Trigonal Mg3Mn18Sn7 from first principles

The starting structure is that of Mg9Sn5 (R3), with Mg replaced by Mn, and the Sn on one of its sites replaced by Mg.

Method
VASP relaxed the atoms and the lattice in PBE, with PBE PAW potentials (Mg, Mn_pv, Sn_d), a 520 eV cutoff, Gaussian smearing of 0.1 eV and 4×4×4 k-points along the computed cell's own vectors. The spins are collinear and spin–orbit coupling is left out, so no moment has an orbital part. An atom's moment is the part within a sphere round it, so the atoms' moments needn't add up to the cell's. In a test, such moments on V to Ni lay typically 0.2 to 0.4 μB from measured ordered moments.

Computing times, on virtual CPUs of a shared Intel Xeon server
Method | k-points | Work | Runs | Total CPU time
PBE (VASP) | 4×4×4 | 1 cell of 28 atoms, relaxed | 7 | 23 h
A total includes any relaxation, mostly from another method's geometry, and further runs for band edges, spin states, other properties or references, whose cells and meshes can differ.

The atoms moved far, or the cell changed much in shape, as it relaxed. So its bonds may not be those of the starting structure. The PBE formation energy is against the pure elements, each relaxed by the same method, and has no fitted corrections. In a test on known compounds, such values lay typically 0.05 eV per atom from measured enthalpies, and over 0.18 in one case of ten.

Structure
The crystal is trigonal, R3 (No. 146, hexagonal axes), with a = 11.534 Å, c = 11.427 Å. These and the sites are of the conventional cell, and the computed one has 28 atoms.

Element | Site | Position | Spin moment in PBE (μB)
Mg | 9b | 0.2374, 0.2612, 0.2852 | −0.02
Mn | 9b | 0.0717, 0.5519, 0.2136 | 1.73
Mn | 9b | 0.1927, 0.4191, 0.1404 | 2.40
Mn | 9b | 0.4316, 0.2979, 0.1241 | 3.02
Mn | 9b | 0.2525, 0.0434, 0.2062 | 2.88
Mn | 9b | 0.0928, 0.2409, 0.0079 | −1.70
Mn | 9b | 0.2403, 0.1578, 0.0132 | −1.32
Sn | 3a | 0, 0, 0.1364 | −0.01
Sn | 3a | 0, 0, 0.8871 | −0.01
Sn | 3a | 0, 0, 0.3815 | −0.04
Sn | 3a | 0, 0, 0.6301 | −0.07
Sn | 9b | 0.4260, 0.0548, 0.0447 | −0.10

Results
Property | Method and value
Net spin moment of the 28-atom cell | PBE gives 21.04 μB
Formation energy | PBE gives 0.293 eV/atom
Volume | PBE gives 15.67 Å³ per atom

In PBE the state given has antiparallel spins that don't cancel, and no gap or one of under 0.1 eV. Its spins started with sizes of 4 μB on Mn. The crystal was relaxed from a start with parallel spins. No other order was tried, so the true one is left open. The relaxation kept the symmetry of the atoms and their starting spins. Any distortions of under 0.02 Å were then averaged out.

As the formation energy is positive, the crystal is unstable against its elements in this method.